Relaxed structures: MgGa2O4

The crystal structure of MgGa2O4 was changed from Imma to Fd-3m or R3m. The composition was held, and the atoms and the lattice relaxed within each structure's symmetry.

MgGa2O4 (Imma), relaxed in PBE:
{"group": "Imma", "cell": {"a": 5.894, "b": 5.98, "c": 8.347}, "sites": [["Ga", "4b", 0, 0, 0.5], ["Ga", "4e", 0, 0.25, 0.8645], ["Mg", "4c", 0.25, 0.25, 0.25], ["O", "8h", 0, 0.0098, 0.2623], ["O", "8i", 0.2362, 0.25, 0.4994]]}

MgGa2O4 (Fd-3m), relaxed in PBE:
{"group": "Fd-3m", "origin": 2, "cell": {"a": 8.45}, "sites": [["Ga", "16c", 0, 0, 0], ["Mg", "8b", 0.125, 0.125, 0.625], ["O", "32e", 0.0111, 0.0111, 0.2389]]}

MgGa2O4 (R3m), relaxed in PBE:
{"group": "R3m", "cell": {"a": 5.961, "c": 14.554}, "sites": [["Ga", "3a", 0, 0, 0.8803], ["Ga", "9b", 0.0088, 0.5044, 0.0014], ["Mg", "3a", 0, 0, 0.1209], ["Mg", "3a", 0, 0, 0.4982], ["O", "3a", 0, 0, 0.2578], ["O", "3a", 0, 0, 0.7453], ["O", "9b", 0.0179, 0.5089, 0.2552], ["O", "9b", 0.1789, 0.3578, 0.0759]]}
